Relaxed structures: In5NP3As

Films of In5NP3As with (010) faces were cut to different thicknesses. Each has the bulk's composition, and bare surfaces. Indices refer to the conventional cell of the ordered crystal (Cm). The in-plane lattice was held at the bulk's, and all atoms relaxed.

In5NP3As (Cm), relaxed in r2SCAN:
{"group": "Cm", "cell": {"a": 21.322, "b": 4.069, "c": 5.706, "beta": 105.52}, "sites": [["As", "2a", 0.4935, 0, 0.2428], ["In", "2a", 0.0008, 0, 0.9705], ["In", "2a", 0.1024, 0.5, 0.5861], ["In", "2a", 0.2133, 0, 0.1995], ["In", "2a", 0.3, 0.5, 0.8611], ["In", "2a", 0.3833, 0, 0.3723], ["N", "2a", 0.2988, 0, 0.0545], ["P", "2a", 0.1075, 0, 0.8538], ["P", "2a", 0.2083, 0.5, 0.4621], ["P", "2a", 0.3921, 0.5, 0.6474]]}

In5NP3As (Cm), relaxed in PBEsol:
{"group": "Cm", "cell": {"a": 21.235, "b": 4.047, "c": 5.686, "beta": 105.53}, "sites": [["As", "2a", 0.4933, 0, 0.2429], ["In", "2a", 0.001, 0, 0.9689], ["In", "2a", 0.1025, 0.5, 0.585], ["In", "2a", 0.2134, 0, 0.1997], ["In", "2a", 0.3, 0.5, 0.8626], ["In", "2a", 0.3829, 0, 0.3725], ["N", "2a", 0.2987, 0, 0.0539], ["P", "2a", 0.1077, 0, 0.8537], ["P", "2a", 0.2086, 0.5, 0.4627], ["P", "2a", 0.392, 0.5, 0.6481]]}

In5NP3As (Cm), relaxed in r2SCAN+D3(BJ):
{"group": "Cm", "cell": {"a": 21.236, "b": 4.05, "c": 5.679, "beta": 105.5}, "sites": [["As", "2a", 0.4934, 0, 0.2429], ["In", "2a", 0.0009, 0, 0.9699], ["In", "2a", 0.1024, 0.5, 0.5853], ["In", "2a", 0.2133, 0, 0.1995], ["In", "2a", 0.3, 0.5, 0.8619], ["In", "2a", 0.3832, 0, 0.3724], ["N", "2a", 0.2988, 0, 0.0539], ["P", "2a", 0.1076, 0, 0.8539], ["P", "2a", 0.2084, 0.5, 0.4625], ["P", "2a", 0.392, 0.5, 0.6478]]}

The (010) surface of In5NP3As (Cm), 4.0 Å film, relaxed in r2SCAN:
20
Lattice="20.5442 0.0002 0 -0.0006 5.7065 0 0 0 15.0242" pbc="T T F"
P 4.044 4.049 5.841
P 8.328 4.054 5.908
As 20.297 4.097 6.134
P 12.543 4.094 6.375
In 6.175 2.983 6.654
In 2.016 3.064 6.97
In 10.333 3.089 7.102
In 4.26 0.271 7.408
N 16.417 3.996 7.442
In 8.032 0.263 7.481
In 18.304 3.116 7.544
N 6.145 1.143 7.582
In 14.532 3.125 7.617
In 0.061 0.236 7.922
In 12.288 0.21 8.054
In 16.447 0.13 8.37
P 2.271 1.24 8.649
As 10.025 1.244 8.891
P 18.6 1.201 9.117
P 14.317 1.195 9.183

The (010) surface of In5NP3As (Cm), 4.0 Å film, relaxed in PBEsol:
20
Lattice="20.4598 0 0 -0.0006 5.6861 0 0 0 15.0242" pbc="T T F"
P 4.026 4.033 5.857
P 8.294 4.037 5.917
As 20.221 4.073 6.12
P 12.486 4.071 6.351
In 6.15 2.98 6.692
In 2.009 3.054 7.002
In 10.291 3.08 7.125
In 4.238 0.273 7.419
N 16.349 3.987 7.4
In 8.002 0.264 7.486
In 18.231 3.107 7.538
N 6.119 1.144 7.624
In 14.468 3.116 7.605
In 0.061 0.237 7.899
In 12.239 0.211 8.022
In 16.38 0.137 8.332
P 2.256 1.227 8.673
As 9.992 1.23 8.904
P 18.524 1.194 9.107
P 14.257 1.19 9.167

The (010) surface of In5NP3As (Cm), 4.0 Å film, relaxed in r2SCAN+D3(BJ):
20
Lattice="20.4635 0 0 -0.0006 5.6788 0 0 0 15.0242" pbc="T T F"
P 4.023 4.032 5.82
P 8.301 4.037 5.887
As 20.213 4.082 6.125
P 12.497 4.078 6.367
In 6.151 2.969 6.636
In 2.007 3.044 6.96
In 10.293 3.069 7.093
In 4.24 0.266 7.405
N 16.353 3.979 7.441
In 8.004 0.258 7.479
In 18.236 3.097 7.546
N 6.121 1.14 7.583
In 14.472 3.105 7.619
In 0.061 0.23 7.931
In 12.239 0.205 8.064
In 16.383 0.13 8.388
P 2.266 1.238 8.657
As 9.982 1.242 8.899
P 18.533 1.198 9.138
P 14.255 1.193 9.204

The (010) surface of In5NP3As (Cm), 6.1 Å film, relaxed in r2SCAN:
30
Lattice="20.5442 0.0002 0 -0.0006 5.7065 0 0 0 17.0484" pbc="T T F"
As 20.438 4.39 6.066
P 12.457 4.383 6.161
P 4.243 4.226 6.273
P 8.081 4.238 6.258
In 10.319 3.176 6.73
In 2.049 3.092 6.759
In 18.254 3.141 6.772
In 14.569 3.154 6.777
N 16.415 4.11 6.759
In 6.168 2.72 6.931
P 2.147 1.248 8.524
N 6.145 1.206 8.524
As 10.182 1.254 8.524
P 14.437 1.265 8.524
P 18.445 1.258 8.524
In 16.435 5.388 8.524
In 0.005 5.526 8.524
In 7.911 5.542 8.524
In 12.375 5.493 8.524
In 4.356 5.56 8.524
In 6.168 2.72 10.118
In 2.049 3.092 10.289
In 18.254 3.141 10.276
In 10.319 3.176 10.318
In 14.569 3.154 10.271
N 16.415 4.11 10.289
P 4.243 4.226 10.776
P 8.081 4.238 10.79
P 12.457 4.383 10.887
As 20.438 4.39 10.982

The (010) surface of In5NP3As (Cm), 6.1 Å film, relaxed in PBEsol:
30
Lattice="20.4598 0 0 -0.0006 5.6861 0 0 0 17.0484" pbc="T T F"
As 20.356 4.381 6.067
P 12.405 4.374 6.161
P 4.229 4.222 6.271
P 8.045 4.233 6.257
N 16.347 4.103 6.748
In 2.044 3.088 6.783
In 14.504 3.142 6.796
In 18.184 3.129 6.792
In 10.275 3.171 6.754
In 6.142 2.718 6.946
P 2.142 1.234 8.524
N 6.118 1.197 8.524
As 10.134 1.236 8.524
P 14.373 1.249 8.524
P 18.376 1.241 8.524
In 16.368 5.361 8.524
In 0.013 5.486 8.524
In 4.341 5.528 8.524
In 7.868 5.507 8.524
In 12.32 5.45 8.524
In 6.142 2.718 10.102
In 2.044 3.088 10.265
In 14.504 3.142 10.252
In 18.184 3.129 10.256
In 10.275 3.171 10.294
N 16.347 4.103 10.3
P 4.229 4.222 10.778
P 8.045 4.233 10.791
P 12.405 4.374 10.888
As 20.356 4.381 10.981

The (010) surface of In5NP3As (Cm), 6.1 Å film, relaxed in r2SCAN+D3(BJ):
30
Lattice="20.4635 0 0 -0.0006 5.6788 0 0 0 17.0484" pbc="T T F"
As 20.36 4.376 6.061
P 12.406 4.37 6.156
P 4.227 4.21 6.269
P 8.047 4.223 6.254
In 10.278 3.158 6.727
In 2.04 3.074 6.757
In 14.509 3.136 6.774
In 18.186 3.123 6.768
N 16.351 4.095 6.755
In 6.144 2.7 6.928
P 2.14 1.241 8.524
N 6.121 1.197 8.524
As 10.14 1.249 8.524
P 14.377 1.261 8.524
P 18.377 1.253 8.524
In 16.371 5.362 8.524
In 0.008 5.491 8.524
In 4.338 5.526 8.524
In 7.88 5.507 8.524
In 12.323 5.46 8.524
In 6.144 2.7 10.12
In 2.04 3.074 10.292
In 14.509 3.136 10.275
In 18.186 3.123 10.28
In 10.278 3.158 10.322
N 16.351 4.095 10.294
P 4.227 4.21 10.779
P 8.047 4.223 10.794
P 12.406 4.37 10.892
As 20.36 4.376 10.987

The (010) surface of In5NP3As (Cm), 8.1 Å film, relaxed in r2SCAN:
40
Lattice="20.5442 0.0002 0 -0.0006 5.7065 0 0 0 19.0726" pbc="T T F"
As 20.362 4.373 6.012
P 4.232 4.241 6.128
P 8.107 4.252 6.136
P 12.525 4.372 6.171
In 2.032 3.199 6.79
In 10.337 3.261 6.792
In 6.172 2.833 6.957
In 14.558 3.139 7.005
In 18.259 3.145 6.973
N 16.407 4.09 7.012
In 4.349 5.692 8.247
In 7.925 5.67 8.274
In 20.539 5.653 8.345
N 6.146 1.267 8.432
In 12.381 5.586 8.432
P 2.146 1.32 8.468
As 10.192 1.322 8.511
P 14.475 1.287 8.718
P 18.399 1.286 8.679
In 16.434 5.346 8.711
In 6.163 2.493 10.362
P 4.203 4.14 10.355
P 8.127 4.139 10.394
In 2.109 2.733 10.641
N 16.418 4.121 10.641
P 12.418 4.174 10.605
As 20.464 4.175 10.561
In 10.267 2.8 10.728
In 14.621 2.838 10.826
In 18.198 2.816 10.799
In 4.286 0.285 12.067
In 7.987 0.292 12.099
N 6.135 1.237 12.06
In 16.444 5.687 12.116
In 12.304 0.345 12.283
In 0.066 0.407 12.281
P 14.505 1.388 12.945
P 18.38 1.399 12.936
P 2.253 1.518 12.902
As 10.09 1.519 13.06

The (010) surface of In5NP3As (Cm), 8.1 Å film, relaxed in PBEsol:
40
Lattice="20.4598 0 0 -0.0006 5.6861 0 0 0 19.0726" pbc="T T F"
As 20.277 4.358 6.014
P 4.219 4.232 6.131
P 8.073 4.242 6.143
P 12.474 4.361 6.179
In 2.026 3.198 6.819
In 10.295 3.26 6.828
In 6.147 2.834 6.985
In 14.492 3.128 7.033
In 18.187 3.135 6.999
N 16.338 4.086 7.003
In 4.332 5.667 8.249
In -0.001 5.626 8.343
In 7.888 5.643 8.28
N 6.12 1.259 8.441
In 12.328 5.557 8.44
P 2.14 1.309 8.473
As 10.147 1.31 8.525
P 14.414 1.276 8.731
P 18.327 1.273 8.687
In 16.367 5.323 8.713
P 4.184 4.119 10.341
In 6.138 2.48 10.36
P 8.097 4.116 10.385
As 20.376 4.153 10.547
In 2.099 2.714 10.632
N 16.349 4.102 10.631
P 12.37 4.152 10.6
In 10.229 2.783 10.729
In 14.562 2.824 10.823
In 18.118 2.8 10.792
In 4.262 0.285 12.039
In 7.958 0.292 12.074
N 6.108 1.243 12.07
In 16.377 5.677 12.087
In 0.065 0.417 12.244
In 12.256 0.355 12.253
P 14.449 1.389 12.941
P 18.303 1.399 12.929
P 2.245 1.518 12.894
As 10.048 1.515 13.059

The (010) surface of In5NP3As (Cm), 8.1 Å film, relaxed in r2SCAN+D3(BJ):
40
Lattice="20.4635 0 0 -0.0006 5.6788 0 0 0 19.0726" pbc="T T F"
As 20.281 4.356 6.008
P 4.215 4.226 6.124
P 8.075 4.237 6.13
P 12.477 4.355 6.164
In 2.023 3.182 6.792
In 10.297 3.244 6.791
In 6.148 2.818 6.955
In 14.499 3.12 7.004
In 18.19 3.126 6.974
N 16.343 4.075 7.006
In 4.33 5.661 8.247
In 7.895 5.639 8.272
In 20.459 5.621 8.344
N 6.122 1.261 8.434
In 12.331 5.555 8.429
P 2.137 1.314 8.473
As 10.152 1.316 8.514
P 14.417 1.281 8.723
P 18.329 1.279 8.685
In 16.37 5.317 8.714
P 4.185 4.121 10.35
In 6.139 2.477 10.359
P 8.097 4.119 10.388
In 2.1 2.716 10.644
N 16.353 4.101 10.639
P 12.369 4.154 10.599
As 20.383 4.155 10.558
In 10.227 2.782 10.728
In 14.562 2.822 10.826
In 18.127 2.8 10.801
In 4.268 0.28 12.069
In 7.959 0.287 12.099
N 6.112 1.236 12.067
In 16.379 5.658 12.118
In 12.255 0.343 12.28
In 0.066 0.405 12.282
P 14.447 1.386 12.948
P 18.307 1.397 12.942
P 2.245 1.516 12.909
As 10.05 1.517 13.064
